Relaxed structures: VW3CN3

In VW3CN3, every W atom was replaced by Nb or Ta. Each began in the structure of VW3CN3, and the atoms and the lattice relaxed within its symmetry.

VW3CN3 (P3m1), relaxed in vdW-DF2 (VASP):
{"group": "P3m1", "cell": {"a": 2.928, "c": 11.526}, "sites": [["C", "1a", 0, 0, 0.2451], ["N", "1a", 0, 0, 0.0036], ["N", "1a", 0, 0, 0.4975], ["N", "1a", 0, 0, 0.7544], ["V", "1b", "1/3", "2/3", 0.1265], ["W", "1b", "1/3", "2/3", 0.3665], ["W", "1b", "1/3", "2/3", 0.6246], ["W", "1b", "1/3", "2/3", 0.8818]]}

VW3CN3 (P3m1), relaxed in LDA (VASP):
{"group": "P3m1", "cell": {"a": 2.829, "c": 11.118}, "sites": [["C", "1a", 0, 0, 0.2439], ["N", "1a", 0, 0, 0.0052], ["N", "1a", 0, 0, 0.4975], ["N", "1a", 0, 0, 0.7541], ["V", "1b", "1/3", "2/3", 0.1247], ["W", "1b", "1/3", "2/3", 0.3681], ["W", "1b", "1/3", "2/3", 0.6252], ["W", "1b", "1/3", "2/3", 0.8813]]}

VW3CN3 (P3m1), relaxed in HSE06 (our DFT code):
{"group": "P3m1", "cell": {"a": 2.839, "c": 11.152}, "sites": [["C", "1a", 0, 0, 0.2441], ["N", "1a", 0, 0, 0.0037], ["N", "1a", 0, 0, 0.4976], ["N", "1a", 0, 0, 0.7542], ["V", "1b", "1/3", "2/3", 0.126], ["W", "1b", "1/3", "2/3", 0.3679], ["W", "1b", "1/3", "2/3", 0.6252], ["W", "1b", "1/3", "2/3", 0.8813]]}

VNb3CN3 (P3m1), relaxed in vdW-DF2 (VASP):
{"group": "P3m1", "cell": {"a": 3.002, "c": 11.489}, "sites": [["C", "1a", 0, 0, 0.2392], ["N", "1a", 0, 0, 0.0057], ["N", "1a", 0, 0, 0.4999], ["N", "1a", 0, 0, 0.7531], ["Nb", "1b", "1/3", "2/3", 0.3675], ["Nb", "1b", "1/3", "2/3", 0.6254], ["Nb", "1b", "1/3", "2/3", 0.8821], ["V", "1b", "1/3", "2/3", 0.1271]]}

VNb3CN3 (P3m1), relaxed in LDA (VASP):
{"group": "P3m1", "cell": {"a": 2.912, "c": 11.176}, "sites": [["C", "1a", 0, 0, 0.2378], ["N", "1a", 0, 0, 0.0082], ["N", "1a", 0, 0, 0.4995], ["N", "1a", 0, 0, 0.7535], ["Nb", "1b", "1/3", "2/3", 0.3677], ["Nb", "1b", "1/3", "2/3", 0.6254], ["Nb", "1b", "1/3", "2/3", 0.8823], ["V", "1b", "1/3", "2/3", 0.1256]]}

VNb3CN3 (P3m1), relaxed in r2SCAN (our DFT code):
{"group": "P3m1", "cell": {"a": 2.933, "c": 11.239}, "sites": [["C", "1a", 0, 0, 0.2386], ["N", "1a", 0, 0, 0.0064], ["N", "1a", 0, 0, 0.4998], ["N", "1a", 0, 0, 0.7532], ["Nb", "1b", "1/3", "2/3", 0.3678], ["Nb", "1b", "1/3", "2/3", 0.6255], ["Nb", "1b", "1/3", "2/3", 0.882], ["V", "1b", "1/3", "2/3", 0.1266]]}

VNb3CN3 (P3m1), relaxed in HSE06 (our DFT code):
{"group": "P3m1", "cell": {"a": 2.914, "c": 11.164}, "sites": [["C", "1a", 0, 0, 0.2382], ["N", "1a", 0, 0, 0.0069], ["N", "1a", 0, 0, 0.4992], ["N", "1a", 0, 0, 0.7533], ["Nb", "1b", "1/3", "2/3", 0.3677], ["Nb", "1b", "1/3", "2/3", 0.6255], ["Nb", "1b", "1/3", "2/3", 0.8822], ["V", "1b", "1/3", "2/3", 0.1271]]}

VTa3CN3 (P3m1), relaxed in vdW-DF2 (VASP):
{"group": "P3m1", "cell": {"a": 2.996, "c": 11.544}, "sites": [["C", "1a", 0, 0, 0.2396], ["N", "1a", 0, 0, 0.0053], ["N", "1a", 0, 0, 0.4995], ["N", "1a", 0, 0, 0.7533], ["Ta", "1b", "1/3", "2/3", 0.3667], ["Ta", "1b", "1/3", "2/3", 0.6254], ["Ta", "1b", "1/3", "2/3", 0.8827], ["V", "1b", "1/3", "2/3", 0.1276]]}

VTa3CN3 (P3m1), relaxed in LDA (VASP):
{"group": "P3m1", "cell": {"a": 2.896, "c": 11.161}, "sites": [["C", "1a", 0, 0, 0.2391], ["N", "1a", 0, 0, 0.0065], ["N", "1a", 0, 0, 0.4995], ["N", "1a", 0, 0, 0.7534], ["Ta", "1b", "1/3", "2/3", 0.3676], ["Ta", "1b", "1/3", "2/3", 0.6255], ["Ta", "1b", "1/3", "2/3", 0.8824], ["V", "1b", "1/3", "2/3", 0.126]]}

VTa3CN3 (P3m1), relaxed in r2SCAN (our DFT code):
{"group": "P3m1", "cell": {"a": 2.923, "c": 11.268}, "sites": [["C", "1a", 0, 0, 0.2392], ["N", "1a", 0, 0, 0.0057], ["N", "1a", 0, 0, 0.4995], ["N", "1a", 0, 0, 0.7533], ["Ta", "1b", "1/3", "2/3", 0.3674], ["Ta", "1b", "1/3", "2/3", 0.6256], ["Ta", "1b", "1/3", "2/3", 0.8823], ["V", "1b", "1/3", "2/3", 0.127]]}

VTa3CN3 (P3m1), relaxed in HSE06 (our DFT code):
{"group": "P3m1", "cell": {"a": 2.913, "c": 11.213}, "sites": [["C", "1a", 0, 0, 0.2382], ["N", "1a", 0, 0, 0.0067], ["N", "1a", 0, 0, 0.4988], ["N", "1a", 0, 0, 0.7535], ["Ta", "1b", "1/3", "2/3", 0.3671], ["Ta", "1b", "1/3", "2/3", 0.6256], ["Ta", "1b", "1/3", "2/3", 0.8827], ["V", "1b", "1/3", "2/3", 0.1274]]}

VTa3CN3 (P3m1), held on the lattice of VW3CN3, relaxed in PBEsol (our DFT code):
{"group": "P3m1", "cell": {"a": 2.84, "c": 11.166}, "sites": [["C", "1a", 0, 0, 0.2383], ["N", "1a", 0, 0, 0.0077], ["N", "1a", 0, 0, 0.499], ["N", "1a", 0, 0, 0.7535], ["Ta", "1b", "1/3", "2/3", 0.3675], ["Ta", "1b", "1/3", "2/3", 0.6255], ["Ta", "1b", "1/3", "2/3", 0.8825], ["V", "1b", "1/3", "2/3", 0.126]]}

VTa3CN3 (P3m1), held on the lattice of VW3CN3, relaxed in vdW-DF2 (VASP):
{"group": "P3m1", "cell": {"a": 2.928, "c": 11.526}, "sites": [["C", "1a", 0, 0, 0.2385], ["N", "1a", 0, 0, 0.0069], ["N", "1a", 0, 0, 0.4989], ["N", "1a", 0, 0, 0.7535], ["Ta", "1b", "1/3", "2/3", 0.3668], ["Ta", "1b", "1/3", "2/3", 0.6254], ["Ta", "1b", "1/3", "2/3", 0.8828], ["V", "1b", "1/3", "2/3", 0.1272]]}

VTa3CN3 (P3m1), held on the lattice of VW3CN3, relaxed in LDA (VASP):
{"group": "P3m1", "cell": {"a": 2.829, "c": 11.118}, "sites": [["C", "1a", 0, 0, 0.2382], ["N", "1a", 0, 0, 0.0079], ["N", "1a", 0, 0, 0.499], ["N", "1a", 0, 0, 0.7536], ["Ta", "1b", "1/3", "2/3", 0.3675], ["Ta", "1b", "1/3", "2/3", 0.6255], ["Ta", "1b", "1/3", "2/3", 0.8826], ["V", "1b", "1/3", "2/3", 0.1257]]}

VTa3CN3 (P3m1), held on the lattice of VW3CN3, relaxed in r2SCAN (our DFT code):
{"group": "P3m1", "cell": {"a": 2.853, "c": 11.22}, "sites": [["C", "1a", 0, 0, 0.2382], ["N", "1a", 0, 0, 0.0072], ["N", "1a", 0, 0, 0.499], ["N", "1a", 0, 0, 0.7535], ["Ta", "1b", "1/3", "2/3", 0.3674], ["Ta", "1b", "1/3", "2/3", 0.6256], ["Ta", "1b", "1/3", "2/3", 0.8825], ["V", "1b", "1/3", "2/3", 0.1266]]}

VTa3CN3 (P3m1), held on the lattice of VW3CN3, relaxed in HSE06 (our DFT code):
{"group": "P3m1", "cell": {"a": 2.839, "c": 11.151}, "sites": [["C", "1a", 0, 0, 0.2373], ["N", "1a", 0, 0, 0.0082], ["N", "1a", 0, 0, 0.4984], ["N", "1a", 0, 0, 0.7537], ["Ta", "1b", "1/3", "2/3", 0.3671], ["Ta", "1b", "1/3", "2/3", 0.6255], ["Ta", "1b", "1/3", "2/3", 0.8828], ["V", "1b", "1/3", "2/3", 0.1269]]}
